Relaxed structures: BiPO4

Films of BiPO4 were cut with (001) or (100) faces. Each has the bulk's composition, and bare surfaces. The in-plane lattice was held at the bulk's, and all atoms relaxed.

BiPO4 (Cmcm), relaxed in LDA (CP2K):
{"group": "Cmcm", "cell": {"a": 6.948, "b": 6.324, "c": 7.143}, "sites": [["Bi", "4c", 0, 0.14, 0.75], ["O", "8f", 0, 0.1888, 0.082], ["O", "8g", 0.1763, 0.4903, 0.25], ["P", "4c", 0, 0.3438, 0.25]]}

The (001) surface of BiPO4 (Cmcm), 10.8 Å film, relaxed in r2SCAN (VASP):
18
Lattice="4.7354 0.0146 0 -0.4425 4.7147 0 0 0 22.6112" pbc="T T F"
O 0.801 0.883 6.53
P 1.453 1.601 7.71
O 2.975 1.446 7.785
O 1.152 3.1 7.785
Bi 3.787 4.172 7.755
O 0.78 0.86 8.938
O 3.495 3.851 10.1
Bi 0.602 0.663 11.306
O 3.137 1.626 11.306
P 2.837 3.126 11.306
O 1.316 3.28 11.306
O 3.495 3.851 12.511
O 0.78 0.86 13.673
O 2.975 1.446 14.826
O 1.152 3.1 14.826
P 1.453 1.601 14.901
Bi 3.787 4.172 14.856
O 0.801 0.883 16.081

The (001) surface of BiPO4 (Cmcm), 10.8 Å film, relaxed in LDA (CP2K):
18
Lattice="4.6974 0.0066 0 -0.4468 4.6761 0 0 0 22.6112" pbc="T T F"
O 0.796 0.877 6.547
P 1.446 1.593 7.728
O 2.974 1.456 7.811
O 1.162 3.101 7.811
Bi 3.731 4.11 7.78
O 0.77 0.848 8.956
O 3.455 3.806 10.105
Bi 0.612 0.674 11.306
O 3.079 1.57 11.306
P 2.793 3.077 11.306
O 1.266 3.216 11.306
O 3.455 3.806 12.506
O 0.77 0.848 13.655
O 2.974 1.456 14.8
O 1.162 3.101 14.8
Bi 3.731 4.11 14.831
P 1.446 1.593 14.884
O 0.796 0.877 16.064

The (100) surface of BiPO4 (Cmcm), 10.5 Å film, relaxed in r2SCAN (VASP):
36
Lattice="6.3871 0 0 0 7.1856 0 0 0 22.4674" pbc="T T F"
O 0.094 0 6.574
O 6.293 3.593 6.574
P 5.437 0 7.677
O 4.496 1.221 7.689
O 1.891 2.372 7.689
P 0.95 3.593 7.677
O 1.891 4.814 7.689
O 4.496 5.964 7.689
Bi 2.068 0 7.803
Bi 4.319 3.593 7.803
O 6.34 0 8.985
O 0.047 3.593 8.985
O 3.034 0 9.987
O 3.353 3.593 9.987
P 2.151 0 11.234
Bi 5.531 0 11.234
O 1.177 1.205 11.234
O 5.21 2.388 11.234
Bi 0.856 3.593 11.234
P 4.236 3.593 11.234
O 5.21 4.797 11.234
O 1.177 5.981 11.234
O 3.034 0 12.48
O 3.353 3.593 12.48
O 6.34 0 13.482
O 0.047 3.593 13.482
Bi 2.068 0 14.664
Bi 4.319 3.593 14.664
P 5.437 0 14.791
O 4.496 1.221 14.779
O 1.891 2.372 14.779
P 0.95 3.593 14.791
O 1.891 4.814 14.779
O 4.496 5.964 14.779
O 0.094 0 15.893
O 6.293 3.593 15.893

The (100) surface of BiPO4 (Cmcm), 10.5 Å film, relaxed in LDA (CP2K):
36
Lattice="6.3242 0 0 0 7.1427 0 0 0 22.4674" pbc="T T F"
O 0.09 0 6.584
O 6.234 3.571 6.584
P 5.373 0 7.687
O 4.408 1.209 7.703
O 1.916 2.362 7.703
P 0.952 3.571 7.687
O 1.916 4.781 7.703
O 4.408 5.933 7.703
Bi 2.062 0 7.832
Bi 4.262 3.571 7.832
O 6.273 0 8.998
O 0.051 3.571 8.998
O 3.061 0 9.999
O 3.264 3.571 9.999
P 2.152 0 11.234
Bi 5.442 0 11.234
O 1.173 1.2 11.234
O 5.151 2.371 11.234
Bi 0.882 3.571 11.234
P 4.172 3.571 11.234
O 5.151 4.772 11.234
O 1.173 5.942 11.234
O 3.061 0 12.468
O 3.264 3.571 12.468
O 6.273 0 13.469
O 0.051 3.571 13.469
Bi 2.062 0 14.635
Bi 4.262 3.571 14.635
P 5.373 0 14.78
O 4.408 1.209 14.764
O 1.916 2.362 14.764
P 0.952 3.571 14.78
O 1.916 4.781 14.764
O 4.408 5.933 14.764
O 0.09 0 15.884
O 6.234 3.571 15.884
